Crystal record: Lu5Mn6Co13 (R-3m)

The starting structure is that of Pr5Co19 (R-3m), with the Co on one of its sites replaced by Mn, and Pr replaced by Lu.

Method
VASP relaxed the atoms and the lattice in PBE, with PBE PAW potentials (Mn_pv, Co, Lu_3), a 520 eV cutoff, Gaussian smearing of 0.1 eV and 6×6×6 k-points along the computed cell's own vectors. The spins are collinear and spin–orbit coupling is left out, so no moment has an orbital part. An atom's moment is the part within a sphere round it, so the atoms' moments needn't add up to the cell's. In a test, such moments on V to Ni lay typically 0.2 to 0.4 μB from measured ordered moments.

Computing times, on virtual CPUs of a shared server
Method | k-points | Work | Runs | Total CPU time
PBE (VASP) | 6×6×6 | 1 cell of 24 atoms, relaxed | 3 | 8.5 h
A total includes any relaxation, mostly from another method's geometry, and further runs for band edges, spin states, other properties or references, whose cells and meshes can differ.

The PBE formation energy is against the pure elements, each relaxed by the same method, and has no fitted corrections. In a test on known compounds, such values lay typically 0.05 eV per atom from measured enthalpies, and over 0.18 in one case of ten. It doesn't show whether the crystal is stable against other compounds.

Structure
The crystal is trigonal, R-3m (No. 166, hexagonal axes), with a = 4.883 Å, c = 48.249 Å. These and the sites are of the conventional cell, and the computed one has 24 atoms.

Element | Site | Position | Spin moment in PBE (μB)
Mn | 18h | 0.5016, 0.0032, 0.1229 | 1.13
Co | 3b | 0, 0, 1/2 | 1.01
Co | 6c | 0, 0, 0.2518 | 1.33
Co | 6c | 0, 0, 0.3330 | 1.51
Co | 6c | 0, 0, 0.4154 | 1.25
Co | 18h | 0.0014, 0.5007, 0.0405 | 1.52
Lu | 3a | 0, 0, 0 | −0.30
Lu | 6c | 0, 0, 0.0800 | −0.23
Lu | 6c | 0, 0, 0.1539 | −0.21

Results
Net spin moment of the 24-atom cell: PBE gives 23.69 μB
Formation energy: PBE gives −0.082 eV/atom
Volume: PBE gives 13.84 Å³ per atom

In PBE the state given has parallel spins, and no gap or one of under 0.1 eV. Its spins started with sizes of 4 μB on Mn and 2.5 μB on Co. The crystal was relaxed from a start with parallel spins. No other order was tried, so the true one is left open. The relaxation kept the symmetry of the atoms and their starting spins. Any distortions of under 0.02 Å were then averaged out.